Relaxed structures: Zr2FeSi2

Films of Zr2FeSi2 with (100) faces were cut to different thicknesses. Each has the bulk's composition, and bare surfaces. Indices refer to the conventional cell of the ordered crystal (P4/mbm). The in-plane lattice was held at the bulk's, and all atoms relaxed.

Zr2FeSi2 (P4/mbm), relaxed in PBEsol:
{"group": "P4/mbm", "cell": {"a": 6.144, "c": 4.138}, "sites": [["Fe", "2b", 0, 0, 0.5], ["Si", "4h", 0.1397, 0.3603, 0.5], ["Zr", "4g", 0.1733, 0.6733, 0]]}

Zr2FeSi2 (P4/mbm), relaxed in r2SCAN+rVV10:
{"group": "P4/mbm", "cell": {"a": 6.167, "c": 4.159}, "sites": [["Fe", "2b", 0, 0, 0.5], ["Si", "4h", 0.1391, 0.3609, 0.5], ["Zr", "4g", 0.1738, 0.6738, 0]]}

The (100) surface of Zr2FeSi2 (P4/mbm), 6.1 Å film, relaxed in r2SCAN:
10
Lattice="4.1686 0.0002 0 -0.0002 6.1791 0 0 0 18.1995" pbc="T T F"
Si 2.085 1.83 6.551
Zr 0 5.015 6.745
Fe 2.085 6.125 7.76
Si 2.085 3.787 8.206
Zr 0.001 1.793 8.369
Zr 0 4.882 9.83
Si 2.085 0.698 9.993
Fe 2.085 3.035 10.439
Zr 0.001 1.925 11.454
Si 2.085 4.919 11.648

The (100) surface of Zr2FeSi2 (P4/mbm), 6.1 Å film, relaxed in PBEsol:
10
Lattice="4.1387 0.0002 0 -0.0002 6.1441 0 0 0 18.1995" pbc="T T F"
Si 2.07 1.882 6.557
Zr 0 4.919 6.764
Fe 2.07 6.094 7.74
Si 2.07 3.77 8.242
Zr 0.001 1.78 8.367
Zr 0 4.852 9.832
Si 2.07 0.698 9.957
Fe 2.07 3.022 10.459
Zr 0.001 1.847 11.435
Si 2.07 4.953 11.642

The (100) surface of Zr2FeSi2 (P4/mbm), 6.1 Å film, relaxed in r2SCAN+rVV10:
10
Lattice="4.1593 0.0002 0 -0.0002 6.1676 0 0 0 18.1995" pbc="T T F"
Si 2.08 1.836 6.547
Zr 0 4.996 6.742
Fe 2.08 6.116 7.758
Si 2.08 3.781 8.21
Zr 0.001 1.786 8.37
Zr 0 4.87 9.829
Si 2.08 0.697 9.989
Fe 2.08 3.032 10.442
Zr 0.001 1.912 11.457
Si 2.08 4.92 11.653

The (100) surface of Zr2FeSi2 (P4/mbm), 9.2 Å film, relaxed in r2SCAN:
15
Lattice="4.1686 0.0002 0 -0.0002 6.1791 0 0 0 21.2703" pbc="T T F"
Si 2.085 1.882 6.487
Zr 0.001 4.884 6.699
Fe 2.085 6.105 7.653
Si 2.085 3.775 8.244
Zr 0.001 1.807 8.286
Zr 0.001 4.834 9.73
Si 2.085 0.838 9.762
Fe 2.085 3.092 10.635
Zr 0.001 1.35 11.541
Si 2.085 5.346 11.508
Si 2.085 2.41 13.026
Zr 0.001 4.378 12.984
Fe 2.085 0.08 13.617
Zr 0.001 1.301 14.571
Si 2.085 4.303 14.784

The (100) surface of Zr2FeSi2 (P4/mbm), 9.2 Å film, relaxed in PBEsol:
15
Lattice="4.1387 0.0002 0 -0.0002 6.1441 0 0 0 21.2703" pbc="T T F"
Si 2.07 1.904 6.515
Zr 0.001 4.82 6.727
Fe 2.07 6.063 7.665
Zr 0.001 1.801 8.304
Si 2.07 3.749 8.28
Zr 0.001 4.823 9.733
Si 2.07 0.837 9.764
Fe 2.07 3.075 10.635
Zr 0.001 1.327 11.537
Si 2.07 5.313 11.507
Si 2.07 2.401 12.99
Zr 0.001 4.349 12.966
Fe 2.07 0.087 13.606
Zr 0.001 1.329 14.543
Si 2.07 4.246 14.756

The (100) surface of Zr2FeSi2 (P4/mbm), 9.2 Å film, relaxed in r2SCAN+rVV10:
15
Lattice="4.1593 0.0002 0 -0.0002 6.1676 0 0 0 21.2703" pbc="T T F"
Si 2.08 1.887 6.487
Zr 0.001 4.868 6.699
Fe 2.08 6.095 7.655
Si 2.08 3.768 8.248
Zr 0.001 1.802 8.289
Zr 0.001 4.827 9.73
Si 2.08 0.836 9.763
Fe 2.08 3.087 10.635
Zr 0.001 1.346 11.54
Si 2.08 5.337 11.507
Si 2.08 2.405 13.022
Zr 0.001 4.371 12.981
Fe 2.08 0.078 13.615
Zr 0.001 1.305 14.572
Si 2.08 4.286 14.784

The (100) surface of Zr2FeSi2 (P4/mbm), 12.3 Å film, relaxed in r2SCAN:
20
Lattice="4.1686 0.0002 0 -0.0002 6.1791 0 0 0 24.342" pbc="T T F"
Si 2.085 1.907 6.445
Zr 0.001 4.889 6.654
Fe 2.085 6.123 7.607
Zr 0.001 1.817 8.24
Si 2.085 3.791 8.201
Si 2.085 0.863 9.717
Zr 0.001 4.841 9.684
Fe 2.085 3.122 10.583
Zr 0.001 1.267 11.511
Si 2.085 5.398 11.507
Si 2.085 2.308 12.834
Zr 0.001 4.357 12.831
Fe 2.085 0.032 13.758
Si 2.085 3.953 14.625
Zr 0.001 1.752 14.658
Si 2.085 0.701 16.14
Zr 0.001 4.907 16.101
Fe 2.085 3.033 16.734
Zr 0.001 1.8 17.688
Si 2.085 4.995 17.896

The (100) surface of Zr2FeSi2 (P4/mbm), 12.3 Å film, relaxed in PBEsol:
20
Lattice="4.1387 0.0002 0 -0.0002 6.1441 0 0 0 24.342" pbc="T T F"
Si 2.07 1.932 6.482
Zr 0 4.827 6.692
Fe 2.07 6.086 7.631
Si 2.07 3.767 8.248
Zr 0.001 1.812 8.27
Si 2.07 0.865 9.732
Zr 0.001 4.83 9.696
Fe 2.07 3.107 10.596
Zr 0.001 1.238 11.525
Si 2.07 5.361 11.515
Si 2.07 2.29 12.826
Zr 0.001 4.31 12.817
Fe 2.07 0.035 13.746
Zr 0.001 1.758 14.645
Si 2.07 3.937 14.609
Si 2.07 0.695 16.093
Zr 0.001 4.883 16.073
Fe 2.07 3.014 16.712
Zr 0.001 1.752 17.649
Si 2.07 5.006 17.86

The (100) surface of Zr2FeSi2 (P4/mbm), 12.3 Å film, relaxed in r2SCAN+rVV10:
20
Lattice="4.1593 0.0002 0 -0.0002 6.1676 0 0 0 24.342" pbc="T T F"
Si 2.08 1.909 6.448
Zr 0.001 4.874 6.655
Fe 2.08 6.112 7.614
Zr 0.001 1.813 8.247
Si 2.08 3.784 8.209
Si 2.08 0.861 9.721
Zr 0.001 4.835 9.687
Fe 2.08 3.116 10.586
Zr 0.001 1.264 11.513
Si 2.08 5.388 11.508
Si 2.08 2.304 12.834
Zr 0.001 4.347 12.829
Fe 2.08 0.032 13.756
Si 2.08 3.944 14.621
Zr 0.001 1.751 14.655
Si 2.08 0.7 16.133
Zr 0.001 4.897 16.094
Fe 2.08 3.028 16.728
Zr 0.001 1.791 17.686
Si 2.08 4.992 17.893
